Relaxed structures: Sc2FeSiGe

In Sc2FeSiGe, a fraction x of the Fe atoms was replaced by Co. Every composition used one cell of 10 atoms with 2 of these sites, and the atoms and the lattice relaxed.

Sc2FeSiGe (C2/m), relaxed in PBEsol (our DFT code):
{"group": "C2/m", "cell": {"a": 9.833, "b": 3.944, "c": 9.449, "beta": 118.45}, "sites": [["Fe", "4i", 0.2311, 0.5, 0.3766], ["Ge", "4i", 0.0147, 0.5, 0.8719], ["Sc", "4i", 0.0005, 0, 0.6676], ["Sc", "4i", 0.1849, 0, 0.1125], ["Si", "4i", 0.147, 0.5, 0.5653]]}

Sc2FeSiGe (C2/m), relaxed in vdW-DF3-opt2 (Quantum ESPRESSO):
{"group": "C2/m", "cell": {"a": 9.857, "b": 3.959, "c": 9.483, "beta": 118.39}, "sites": [["Fe", "4i", 0.2311, 0.5, 0.3758], ["Ge", "4i", 0.0164, 0.5, 0.8725], ["Sc", "4i", 0.0004, 0, 0.6678], ["Sc", "4i", 0.1844, 0, 0.1125], ["Si", "4i", 0.147, 0.5, 0.5654]]}

Sc2FeSiGe (C2/m), relaxed in HSE06 (our DFT code):
{"group": "C2/m", "cell": {"a": 9.824, "b": 4.001, "c": 9.441, "beta": 118.24}, "sites": [["Fe", "4i", 0.2356, 0.5, 0.3789], ["Ge", "4i", 0.0131, 0.5, 0.8715], ["Sc", "4i", 0.0035, 0, 0.3361], ["Sc", "4i", 0.1842, 0, 0.1111], ["Si", "4i", 0.1494, 0.5, 0.5661]]}

Sc2FeSiGe (C2/m), relaxed in HSE12s (our DFT code):
{"group": "C2/m", "cell": {"a": 9.776, "b": 4.018, "c": 9.444, "beta": 118.24}, "sites": [["Fe", "4i", 0.2366, 0.5, 0.3792], ["Ge", "4i", 0.0133, 0.5, 0.8715], ["Sc", "4i", 0.0033, 0, 0.3364], ["Sc", "4i", 0.1842, 0, 0.1082], ["Si", "4i", 0.15, 0.5, 0.5683]]}

Sc2FeSiGe (C2/m), relaxed in LDA (CP2K):
{"group": "C2/m", "cell": {"a": 9.743, "b": 3.903, "c": 9.362, "beta": 118.49}, "sites": [["Fe", "4i", 0.2306, 0.5, 0.3765], ["Ge", "4i", 0.0145, 0.5, 0.8721], ["Sc", "4i", 0.0007, 0, 0.6684], ["Sc", "4i", 0.185, 0, 0.1121], ["Si", "4i", 0.147, 0.5, 0.5656]]}

Sc4FeCoSi2Ge2 (Cm), relaxed in PBEsol (our DFT code):
{"group": "Cm", "cell": {"a": 9.835, "b": 3.936, "c": 9.458, "beta": 118.7}, "sites": [["Co", "2a", 0.23, 0.5, 0.3788], ["Fe", "2a", 0.2699, 0, 0.6201], ["Ge", "2a", 0.0161, 0.5, 0.8715], ["Ge", "2a", 0.483, 0, 0.1285], ["Sc", "2a", 0, 0, 0.3323], ["Sc", "2a", 0.184, 0, 0.1103], ["Sc", "2a", 0.3168, 0.5, 0.8905], ["Sc", "2a", 0.4989, 0.5, 0.6675], ["Si", "2a", 0.1473, 0.5, 0.568], ["Si", "2a", 0.354, 0, 0.4325]]}

Sc4FeCoSi2Ge2 (Cm), relaxed in vdW-DF3-opt2 (Quantum ESPRESSO):
{"group": "Cm", "cell": {"a": 9.858, "b": 3.951, "c": 9.495, "beta": 118.66}, "sites": [["Co", "2a", 0.23, 0.5, 0.3781], ["Fe", "2a", 0.27, 0, 0.6206], ["Ge", "2a", 0.0179, 0.5, 0.872], ["Ge", "2a", 0.481, 0, 0.1281], ["Sc", "2a", 0.0002, 0, 0.3323], ["Sc", "2a", 0.1833, 0, 0.1103], ["Sc", "2a", 0.3174, 0.5, 0.8907], ["Sc", "2a", 0.4988, 0.5, 0.6676], ["Si", "2a", 0.1475, 0.5, 0.5683], ["Si", "2a", 0.354, 0, 0.4321]]}

Sc4FeCoSi2Ge2 (Cm), relaxed in HSE06 (our DFT code):
{"group": "Cm", "cell": {"a": 9.846, "b": 3.971, "c": 9.508, "beta": 118.7}, "sites": [["Co", "2a", 0.2334, 0.5, 0.3825], ["Fe", "2a", 0.2674, 0, 0.6161], ["Ge", "2a", 0.0143, 0.5, 0.8699], ["Ge", "2a", 0.4813, 0, 0.1296], ["Sc", "2a", 0.0041, 0, 0.3359], ["Sc", "2a", 0.1825, 0, 0.1096], ["Sc", "2a", 0.3169, 0.5, 0.8915], ["Sc", "2a", 0.4972, 0.5, 0.6653], ["Si", "2a", 0.15, 0.5, 0.5686], ["Si", "2a", 0.353, 0, 0.4311]]}

Sc4FeCoSi2Ge2 (Cm), relaxed in HSE12s (our DFT code):
{"group": "Cm", "cell": {"a": 9.822, "b": 3.977, "c": 9.522, "beta": 118.77}, "sites": [["Co", "2a", 0.2346, 0.5, 0.3843], ["Fe", "2a", 0.2685, 0, 0.6151], ["Ge", "2a", 0.013, 0.5, 0.8696], ["Ge", "2a", 0.4811, 0, 0.1295], ["Sc", "2a", 0.0066, 0, 0.3366], ["Sc", "2a", 0.1824, 0, 0.1077], ["Sc", "2a", 0.3158, 0.5, 0.8941], ["Sc", "2a", 0.4955, 0.5, 0.6648], ["Si", "2a", 0.1499, 0.5, 0.5696], ["Si", "2a", 0.3525, 0, 0.4287]]}

Sc4FeCoSi2Ge2 (Cm), relaxed in LDA (CP2K):
{"group": "Cm", "cell": {"a": 9.743, "b": 3.895, "c": 9.372, "beta": 118.74}, "sites": [["Co", "2a", 0.2296, 0.5, 0.3787], ["Fe", "2a", 0.2705, 0, 0.6203], ["Ge", "2a", 0.016, 0.5, 0.8719], ["Ge", "2a", 0.4833, 0, 0.1283], ["Sc", "2a", 0.1842, 0, 0.1099], ["Sc", "2a", 0.3166, 0.5, 0.8909], ["Sc", "2a", 0.499, 0.5, 0.668], ["Sc", "2a", 0.4997, 0.5, 0.3316], ["Si", "2a", 0.1473, 0.5, 0.5683], ["Si", "2a", 0.3539, 0, 0.4321]]}

Sc2CoSiGe (C2/m), relaxed in PBEsol (our DFT code):
{"group": "C2/m", "cell": {"a": 9.839, "b": 3.924, "c": 9.456, "beta": 118.79}, "sites": [["Co", "4i", 0.229, 0.5, 0.3807], ["Ge", "4i", 0.0188, 0.5, 0.8718], ["Sc", "4i", 0.0008, 0, 0.3323], ["Sc", "4i", 0.1824, 0, 0.1084], ["Si", "4i", 0.1458, 0.5, 0.5697]]}

Sc2CoSiGe (C2/m), relaxed in vdW-DF3-opt2 (Quantum ESPRESSO):
{"group": "C2/m", "cell": {"a": 9.862, "b": 3.94, "c": 9.494, "beta": 118.75}, "sites": [["Co", "4i", 0.2289, 0.5, 0.3801], ["Ge", "4i", 0.0206, 0.5, 0.8722], ["Sc", "4i", 0.0011, 0, 0.3322], ["Sc", "4i", 0.1818, 0, 0.1083], ["Si", "4i", 0.1459, 0.5, 0.5701]]}

Sc2CoSiGe (C2/m), relaxed in HSE06 (our DFT code):
{"group": "C2/m", "cell": {"a": 9.869, "b": 3.954, "c": 9.504, "beta": 118.8}, "sites": [["Co", "4i", 0.2323, 0.5, 0.3862], ["Ge", "4i", 0.0195, 0.5, 0.8705], ["Sc", "4i", 0.0026, 0, 0.3336], ["Sc", "4i", 0.1815, 0, 0.1078], ["Si", "4i", 0.147, 0.5, 0.5706]]}

Sc2CoSiGe (C2/m), relaxed in HSE12s (our DFT code):
{"group": "C2/m", "cell": {"a": 9.842, "b": 3.96, "c": 9.504, "beta": 118.77}, "sites": [["Co", "4i", 0.2339, 0.5, 0.3891], ["Ge", "4i", 0.0193, 0.5, 0.8707], ["Sc", "4i", 0.0042, 0, 0.3339], ["Sc", "4i", 0.1821, 0, 0.1064], ["Si", "4i", 0.1473, 0.5, 0.5723]]}

Sc2CoSiGe (C2/m), relaxed in LDA (CP2K):
{"group": "C2/m", "cell": {"a": 9.742, "b": 3.885, "c": 9.367, "beta": 118.82}, "sites": [["Co", "4i", 0.2286, 0.5, 0.3806], ["Ge", "4i", 0.0185, 0.5, 0.8719], ["Sc", "4i", 0.0009, 0, 0.3319], ["Sc", "4i", 0.1826, 0, 0.1077], ["Si", "4i", 0.1459, 0.5, 0.5702]]}
